Orthorhombic TaNiAl from first principles

The starting structure is Materials Project mp-1218116.

Method
VASP relaxed the atoms and the lattice in PBE, with PBE PAW potentials (Al, Ni_pv, Ta_pv), a 520 eV cutoff, Gaussian smearing of 0.1 eV and 3×6×6 k-points along the computed cell's own vectors. The spins are collinear and spin–orbit coupling is left out, so no moment has an orbital part. An atom's moment is the part within a sphere round it, so the atoms' moments needn't add up to the cell's.

Computing times, on virtual CPUs of a shared Intel Xeon server
Method | k-points | Work | Runs | Total CPU time
PBE (VASP) | 3×6×6 | 1 cell of 12 atoms, relaxed | 6 | 3.4 h
A total includes any relaxation, mostly from another method's geometry, and further runs for band edges, spin states, other properties or references, whose cells and meshes can differ.

The PBE formation energy is against the pure elements, each relaxed by the same method, and has no fitted corrections. In a test on known compounds, such values lay typically 0.05 eV per atom from measured enthalpies, and over 0.18 in one case of ten. It doesn't show whether the crystal is stable against other compounds.

Structure
The crystal is orthorhombic, Amm2 (No. 38), with a = 7.985 Å, b = 5.019 Å, c = 8.467 Å. These and the sites are of the conventional cell, and the computed one has 12 atoms.

Element | Site | Position | Spin moment in PBE (μB)
Al | 4c | 0.2383, 0, 0.9927 | 0.00
Al | 4e | 1/2, 0.2576, 0.0939 | 0.00
Ni | 2b | 1/2, 0, 0.8393 | 0.00
Ni | 4d | 0, 0.2405, 0.4125 | 0.00
Ni | 2a | 0, 0, 0.1694 | 0.00
Ta | 4c | 0.3000, 0, 1/3 | 0.00
Ta | 4c | 0.1798, 0, 0.6632 | 0.00

Results
Property | Method and value
Net spin moment of the 12-atom cell | PBE gives 0.00 μB
Formation energy | PBE gives −0.420 eV/atom
Volume | PBE gives 14.14 Å³ per atom

In PBE the state given has no atom with a moment of 0.1 μB or more, and no gap or one of under 0.1 eV. Its spins started with sizes of 1.5 μB on Ni. The crystal was first relaxed from a start with parallel spins, and two other patterns of signs were then tried at that geometry. Both ended with much the same moments as the first. An order that wasn't tried may lie lower. The relaxation kept the symmetry of the atoms and their starting spins. Any distortions of under 0.02 Å were then averaged out.